Relaxed structures: Li7TaO6

Biaxial strain was applied to Li7TaO6 in the (0001) plane. Positive strain is tensile. Indices refer to the conventional cell of the ordered crystal (R3). The atoms and the rest of the lattice relaxed, so that the only stress is the imposed one.

Li7TaO6 (R3), relaxed in PBE:
{"group": "R3", "cell": {"a": 5.573, "c": 14.714}, "sites": [["Li", "3a", 0, 0, 0.6527], ["Li", "9b", 0.0052, 0.3894, 0.1154], ["Li", "9b", 0.0155, 0.7288, 0.2184], ["O", "9b", 0.049, 0.6759, 0.7489], ["O", "9b", 0.0559, 0.3543, 0.5863], ["Ta", "3a", 0, 0, 0.0018]]}

Li7TaO6 (R3), +0.5% biaxial strain in the (0001) plane, relaxed in PBE:
{"group": "R3", "cell": {"a": 5.6, "c": 14.664}, "sites": [["Li", "3a", 0, 0, 0.6518], ["Li", "9b", 0.005, 0.3899, 0.1153], ["Li", "9b", 0.0154, 0.7292, 0.2186], ["O", "9b", 0.0495, 0.6754, 0.749], ["O", "9b", 0.0567, 0.3548, 0.5864], ["Ta", "3a", 0, 0, 0.002]]}

Li7TaO6 (R3), +1% biaxial strain in the (0001) plane, relaxed in PBE:
{"group": "R3", "cell": {"a": 5.628, "c": 14.613}, "sites": [["Li", "3a", 0, 0, 0.349], ["Li", "9b", 0.0572, 0.338, 0.2182], ["Li", "9b", 0.063, 0.6818, 0.4479], ["O", "9b", 0.0082, 0.7167, 0.9175], ["O", "9b", 0.0219, 0.3909, 0.7469], ["Ta", "3a", 0, 0, 0.9979]]}

Li7TaO6 (R3), +1.5% biaxial strain in the (0001) plane, relaxed in PBE:
{"group": "R3", "cell": {"a": 5.656, "c": 14.564}, "sites": [["Li", "3a", 0, 0, 0.6501], ["Li", "9b", 0.0045, 0.3911, 0.1149], ["Li", "9b", 0.0148, 0.73, 0.219], ["O", "9b", 0.0506, 0.6742, 0.7493], ["O", "9b", 0.0584, 0.3556, 0.5865], ["Ta", "3a", 0, 0, 0.0023]]}

Li7TaO6 (R3), +1.5% biaxial strain in the (0001) plane, other dimensions held, relaxed in PBE:
{"group": "R3", "cell": {"a": 5.656, "c": 14.714}, "sites": [["Li", "3a", 0, 0, 0.65], ["Li", "9b", 0.004, 0.3905, 0.115], ["Li", "9b", 0.0142, 0.7289, 0.2188], ["O", "9b", 0.0512, 0.6746, 0.7491], ["O", "9b", 0.059, 0.3561, 0.5868], ["Ta", "3a", 0, 0, 0.0024]]}
